Relaxed structures: Zr2V3N5

In Zr2V3N5, every V atom was replaced by Hf, Ta or W. Each began in the structure of Zr2V3N5, and the atoms and the lattice relaxed within its symmetry.

Zr2V3N5 (R-3m), spin-polarized, unstable to distortion according to a learned potential, relaxed in PBEsol (our DFT code):
{"group": "R-3m", "cell": {"a": 3.038, "c": 36.613}, "sites": [["N", "3b", 0, 0, 0.5], ["N", "6c", 0, 0, 0.0911], ["N", "6c", 0, 0, 0.3033], ["V", "3a", 0, 0, 0], ["V", "6c", 0, 0, 0.3946], ["Zr", "6c", 0, 0, 0.2043]]}

Zr2Ta3N5 (R-3m), unstable to distortion according to a learned potential, relaxed in PBE (VASP):
{"group": "R-3m", "cell": {"a": 3.178, "c": 38.753}, "sites": [["N", "3b", 0, 0, 0.5], ["N", "6c", 0, 0, 0.0959], ["N", "6c", 0, 0, 0.3015], ["Ta", "3a", 0, 0, 0], ["Ta", "6c", 0, 0, 0.3981], ["Zr", "6c", 0, 0, 0.2013]]}

Zr2W3N5 (R-3m), unstable to distortion according to a learned potential, relaxed in PBE (VASP):
{"group": "R-3m", "cell": {"a": 3.249, "c": 36.174}, "sites": [["N", "3b", 0, 0, 0.5], ["N", "6c", 0, 0, 0.0925], ["N", "6c", 0, 0, 0.3043], ["W", "3a", 0, 0, 0], ["W", "6c", 0, 0, 0.3951], ["Zr", "6c", 0, 0, 0.2028]]}

Zr2W3N5 (R-3m), unstable to distortion according to a learned potential, relaxed in PBEsol (our DFT code):
{"group": "R-3m", "cell": {"a": 3.214, "c": 35.824}, "sites": [["N", "3b", 0, 0, 0.5], ["N", "6c", 0, 0, 0.0924], ["N", "6c", 0, 0, 0.3042], ["W", "3a", 0, 0, 0], ["W", "6c", 0, 0, 0.395], ["Zr", "6c", 0, 0, 0.2029]]}

Zr2W3N5 (R-3m), held on the lattice of Zr2V3N5, relaxed in PBE (VASP):
{"group": "R-3m", "cell": {"a": 3.073, "c": 37.007}, "sites": [["N", "3b", 0, 0, 0.5], ["N", "6c", 0, 0, 0.0949], ["N", "6c", 0, 0, 0.3022], ["W", "3a", 0, 0, 0], ["W", "6c", 0, 0, 0.3986], ["Zr", "6c", 0, 0, 0.202]]}
